Tetragonal Hg2HfSe4 from first principles

Hg2HfSe4 was modelled from Hg2SnSe4 (I-4) by replacing Sn by Hf.

LDA: plane-wave DFT (GPAW), gave the structure
HSEsol: hybrid DFT (VASP), at the LDA geometry
PET-OMAD-S: machine-learned potential, relaxed for itself
mBJ: DFT with a model potential (VASP), at the LDA geometry

Computing times, on virtual CPUs of a shared server
Method | k-points | One run
LDA (GPAW) | 7×7×7 | 3.7 min on 6 CPUs
mBJ (VASP) | 7×7×7 | not given
HSEsol (VASP) | 4×4×4 | not given
PET-OMAD-S | n/a | under 1 s on 1 CPU
One run is the wall time to compute the 7-atom cell from scratch, at fixed geometry with those k-points, plus any analysis of its bands, orbitals and charges, which differs between methods.

Spin-orbit coupling is left out of the properties listed below, though the crystal holds Hg. In mBJ, the conduction edge lies off the points of symmetry and was only roughly located, which at times puts the electron mass 10% or more off.

The crystal is tetragonal (I-4). Its primitive cell in fractional coordinates:
a, b, c = 7.015, 7.015, 7.015 Å; α, β, γ = 131.9°, 131.9°, 70.39°
Se 0.1124 0.0918 0.4316
Se 0.3191 0.8876 0.9793
Se 0.9082 0.3398 0.0207
Se 0.6602 0.6809 0.5684
Hf 0.25 0.75 0.5
Hg 0.5 0.5 0
Hg 0.75 0.25 0.5

Hf has 4 Se at 2.50 Å; Hg has 4 Se at 2.64 Å.

At 0 K, LDA finds no imaginary vibration at the zone centre.

Property | Method and value
Band gap (eV) | LDA gives 1.01, HSEsol gives 1.82, mBJ gives 1.61
Formation energy (eV/atom) | LDA gives −0.509, PET-OMAD-S gives −0.506
Volume per atom (Å³) | LDA gives 26.77, PET-OMAD-S gives 28.00
Bulk modulus (GPa) | PET-OMAD-S gives 24
Harmonic-mean electron mass (m_e) | mBJ gives 0.473
Harmonic-mean hole mass (m_e) | LDA gives 0.87, mBJ gives 1.00
Shear modulus (GPa) | PET-OMAD-S gives 11

In LDA the gap is indirect; the valence edge is mainly Se p; the conduction edge is mainly Hf d and Hg s. Local-orbital RPBE in the program SIESTA disagrees on the volume per atom, giving 33.02 Å³.